Relaxed structures: W3AlC2

The amount of Ga in W3AlC2 was varied, by putting it in place of one Al atom in cells of 36 and 24 atoms. In each cell the atoms and the lattice relaxed.

W3AlC2 (P63/mmc), relaxed in LDA (VASP):
{"group": "P6_3/mmc", "cell": {"a": 3.031, "c": 18.381}, "sites": [["Al", "2b", 0, 0, 0.25], ["C", "4f", "1/3", "2/3", 0.5698], ["W", "2a", 0, 0, 0], ["W", "4f", "1/3", "2/3", 0.1317]]}

Ga substituting for Al in W3AlC2 (P63/mmc), 16.7% Ga, relaxed in LDA (VASP):
{"group": "P-62m", "cell": {"a": 5.25, "c": 18.345}, "sites": [["Al", "1a", 0, 0, 0], ["Al", "2c", "1/3", "2/3", 0], ["Al", "2d", "1/3", "2/3", 0.5], ["C", "6i", 0, 0.3413, 0.3205], ["C", "6i", 0, 0.6732, 0.1807], ["Ga", "1b", 0, 0, 0.5], ["W", "2e", 0, 0, 0.2544], ["W", "4h", "1/3", "2/3", 0.2485], ["W", "6i", 0, 0.3361, 0.1186], ["W", "6i", 0, 0.672, 0.3827]]}

Ga substituting for Al in W3AlC2 (P63/mmc), 25% Ga, relaxed in LDA (VASP):
{"group": "P-6m2", "cell": {"a": 3.035, "c": 36.588}, "sites": [["Al", "1b", 0, 0, 0.5], ["Al", "2g", 0, 0, 0.2491], ["C", "2h", "1/3", "2/3", 0.1587], ["C", "2h", "1/3", "2/3", 0.3395], ["C", "2i", "2/3", "1/3", 0.0886], ["C", "2i", "2/3", "1/3", 0.4096], ["Ga", "1a", 0, 0, 0], ["W", "2g", 0, 0, 0.1235], ["W", "2g", 0, 0, 0.3745], ["W", "2h", "1/3", "2/3", 0.0579], ["W", "2h", "1/3", "2/3", 0.4406], ["W", "2i", "2/3", "1/3", 0.1899], ["W", "2i", "2/3", "1/3", 0.3085]]}
